Relaxed structures: W4Se7Te

Biaxial strain was applied to W4Se7Te in the (001) plane. Positive strain is tensile. Indices refer to the conventional cell of the ordered crystal (Pm). On the hexagonal axes of the simpler crystal in which Se and Te aren't told apart, (001) is of the type {0001}. The atoms and the rest of the lattice relaxed, so that the only stress is the imposed one.

W4Se7Te (Pm), -1.6% biaxial strain in the (001) plane, relaxed in r2SCAN+D3(BJ) (VASP):
{"group": "Pm", "cell": {"a": 5.666, "b": 3.274, "c": 13.361, "beta": 90.04}, "sites": [["Se", "1a", 0.3318, 0, 0.1279], ["Se", "1a", 0.3335, 0, 0.3789], ["Se", "1a", 0.666, 0, 0.6197], ["Se", "1b", 0.1672, 0.5, 0.8692], ["Se", "1b", 0.1679, 0.5, 0.6172], ["Se", "1b", 0.8329, 0.5, 0.3788], ["Se", "1b", 0.8337, 0.5, 0.1282], ["Te", "1a", 0.667, 0, 0.8865], ["W", "1a", 0.3304, 0, 0.7435], ["W", "1a", 0.6661, 0, 0.2532], ["W", "1b", 0.1666, 0.5, 0.2536], ["W", "1b", 0.837, 0.5, 0.7432]]}

W4Se7Te (Pm), -1.6% biaxial strain in the (001) plane, relaxed in PBE+D3(BJ) (VASP):
{"group": "Pm", "cell": {"a": 5.631, "b": 3.255, "c": 13.048, "beta": 90.04}, "sites": [["Se", "1a", 0.3315, 0, 0.1226], ["Se", "1a", 0.3337, 0, 0.3832], ["Se", "1a", 0.6658, 0, 0.6153], ["Se", "1b", 0.167, 0.5, 0.8746], ["Se", "1b", 0.1679, 0.5, 0.6131], ["Se", "1b", 0.8328, 0.5, 0.3829], ["Se", "1b", 0.8342, 0.5, 0.1231], ["Te", "1a", 0.667, 0, 0.8919], ["W", "1a", 0.3305, 0, 0.744], ["W", "1a", 0.666, 0, 0.2526], ["W", "1b", 0.1669, 0.5, 0.2532], ["W", "1b", 0.8367, 0.5, 0.7435]]}

W4Se7Te (Pm), -0.8% biaxial strain in the (001) plane, relaxed in r2SCAN+D3(BJ) (VASP):
{"group": "Pm", "cell": {"a": 5.712, "b": 3.301, "c": 13.314, "beta": 90.04}, "sites": [["Se", "1a", 0.3318, 0, 0.1282], ["Se", "1a", 0.3335, 0, 0.3786], ["Se", "1a", 0.6659, 0, 0.6201], ["Se", "1b", 0.1672, 0.5, 0.869], ["Se", "1b", 0.168, 0.5, 0.6174], ["Se", "1b", 0.8329, 0.5, 0.3785], ["Se", "1b", 0.8337, 0.5, 0.1285], ["Te", "1a", 0.6669, 0, 0.8861], ["W", "1a", 0.33, 0, 0.7436], ["W", "1a", 0.6661, 0, 0.2532], ["W", "1b", 0.1667, 0.5, 0.2536], ["W", "1b", 0.8374, 0.5, 0.7433]]}

W4Se7Te (Pm), -0.8% biaxial strain in the (001) plane, relaxed in PBE+D3(BJ) (VASP):
{"group": "Pm", "cell": {"a": 5.677, "b": 3.281, "c": 13.005, "beta": 90.03}, "sites": [["Se", "1a", 0.3316, 0, 0.123], ["Se", "1a", 0.3337, 0, 0.3828], ["Se", "1a", 0.6658, 0, 0.6158], ["Se", "1b", 0.167, 0.5, 0.8743], ["Se", "1b", 0.168, 0.5, 0.6133], ["Se", "1b", 0.8328, 0.5, 0.3826], ["Se", "1b", 0.8343, 0.5, 0.1234], ["Te", "1a", 0.6668, 0, 0.8914], ["W", "1a", 0.33, 0, 0.744], ["W", "1a", 0.6661, 0, 0.2526], ["W", "1b", 0.1669, 0.5, 0.2532], ["W", "1b", 0.8371, 0.5, 0.7435]]}

W4Se7Te (Pm), +0.8% biaxial strain in the (001) plane, relaxed in r2SCAN+D3(BJ) (VASP):
{"group": "Pm", "cell": {"a": 5.804, "b": 3.354, "c": 13.222, "beta": 90.03}, "sites": [["Se", "1a", 0.3319, 0, 0.1287], ["Se", "1a", 0.3336, 0, 0.378], ["Se", "1a", 0.6657, 0, 0.6211], ["Se", "1b", 0.1672, 0.5, 0.8686], ["Se", "1b", 0.1681, 0.5, 0.6178], ["Se", "1b", 0.8329, 0.5, 0.3779], ["Se", "1b", 0.8338, 0.5, 0.129], ["Te", "1a", 0.6668, 0, 0.8853], ["W", "1a", 0.3291, 0, 0.7436], ["W", "1a", 0.6662, 0, 0.2531], ["W", "1b", 0.1667, 0.5, 0.2536], ["W", "1b", 0.8382, 0.5, 0.7433]]}

W4Se7Te (Pm), +0.8% biaxial strain in the (001) plane, relaxed in PBE+D3(BJ) (VASP):
{"group": "Pm", "cell": {"a": 5.768, "b": 3.334, "c": 12.921, "beta": 90.02}, "sites": [["Se", "1a", 0.3317, 0, 0.1236], ["Se", "1a", 0.3337, 0, 0.3821], ["Se", "1a", 0.6656, 0, 0.6168], ["Se", "1b", 0.167, 0.5, 0.8738], ["Se", "1b", 0.1681, 0.5, 0.6138], ["Se", "1b", 0.8328, 0.5, 0.3819], ["Se", "1b", 0.8343, 0.5, 0.1241], ["Te", "1a", 0.6668, 0, 0.8904], ["W", "1a", 0.3292, 0, 0.7441], ["W", "1a", 0.6661, 0, 0.2526], ["W", "1b", 0.1669, 0.5, 0.2532], ["W", "1b", 0.8379, 0.5, 0.7436]]}

W4Se7Te (Pm), +1.6% biaxial strain in the (001) plane, relaxed in r2SCAN+D3(BJ) (VASP):
{"group": "Pm", "cell": {"a": 5.85, "b": 3.381, "c": 13.176, "beta": 90.03}, "sites": [["Se", "1a", 0.3319, 0, 0.129], ["Se", "1a", 0.3336, 0, 0.3777], ["Se", "1a", 0.6656, 0, 0.6215], ["Se", "1b", 0.1672, 0.5, 0.8684], ["Se", "1b", 0.1682, 0.5, 0.618], ["Se", "1b", 0.8329, 0.5, 0.3776], ["Se", "1b", 0.8338, 0.5, 0.1292], ["Te", "1a", 0.6667, 0, 0.8848], ["W", "1a", 0.3287, 0, 0.7436], ["W", "1a", 0.6662, 0, 0.2531], ["W", "1b", 0.1667, 0.5, 0.2536], ["W", "1b", 0.8386, 0.5, 0.7433]]}

W4Se7Te (Pm), +1.6% biaxial strain in the (001) plane, relaxed in PBE+D3(BJ) (VASP):
{"group": "Pm", "cell": {"a": 5.814, "b": 3.36, "c": 12.88, "beta": 90.02}, "sites": [["Se", "1a", 0.3317, 0, 0.124], ["Se", "1a", 0.3336, 0, 0.3817], ["Se", "1a", 0.6656, 0, 0.6173], ["Se", "1b", 0.167, 0.5, 0.8736], ["Se", "1b", 0.1683, 0.5, 0.6141], ["Se", "1b", 0.8327, 0.5, 0.3815], ["Se", "1b", 0.8342, 0.5, 0.1244], ["Te", "1a", 0.6667, 0, 0.89], ["W", "1a", 0.3288, 0, 0.7441], ["W", "1a", 0.6661, 0, 0.2526], ["W", "1b", 0.1668, 0.5, 0.2531], ["W", "1b", 0.8383, 0.5, 0.7436]]}

W4Se7Te (Pm), +1.6% biaxial strain in the (001) plane, other dimensions held, relaxed in r2SCAN+D3(BJ) (VASP):
{"group": "Pm", "cell": {"a": 5.85, "b": 3.381, "c": 13.267, "beta": 90.04}, "sites": [["Se", "1a", 0.3318, 0, 0.1298], ["Se", "1a", 0.3333, 0, 0.3771], ["Se", "1a", 0.6659, 0, 0.6221], ["Se", "1b", 0.1674, 0.5, 0.8674], ["Se", "1b", 0.1683, 0.5, 0.6187], ["Se", "1b", 0.8327, 0.5, 0.377], ["Se", "1b", 0.8336, 0.5, 0.1302], ["Te", "1a", 0.6669, 0, 0.884], ["W", "1a", 0.329, 0, 0.7435], ["W", "1a", 0.6659, 0, 0.2533], ["W", "1b", 0.1665, 0.5, 0.2537], ["W", "1b", 0.8386, 0.5, 0.7433]]}

W4Se7Te (Pm), +1.6% biaxial strain in the (001) plane, other dimensions held, relaxed in PBE+D3(BJ) (VASP):
{"group": "Pm", "cell": {"a": 5.814, "b": 3.36, "c": 12.962, "beta": 90.03}, "sites": [["Se", "1a", 0.3317, 0, 0.1247], ["Se", "1a", 0.3336, 0, 0.381], ["Se", "1a", 0.6656, 0, 0.6181], ["Se", "1b", 0.1671, 0.5, 0.8728], ["Se", "1b", 0.1682, 0.5, 0.6149], ["Se", "1b", 0.8328, 0.5, 0.3808], ["Se", "1b", 0.8341, 0.5, 0.1251], ["Te", "1a", 0.6667, 0, 0.8892], ["W", "1a", 0.3289, 0, 0.7441], ["W", "1a", 0.6661, 0, 0.2526], ["W", "1b", 0.1668, 0.5, 0.2531], ["W", "1b", 0.8382, 0.5, 0.7436]]}
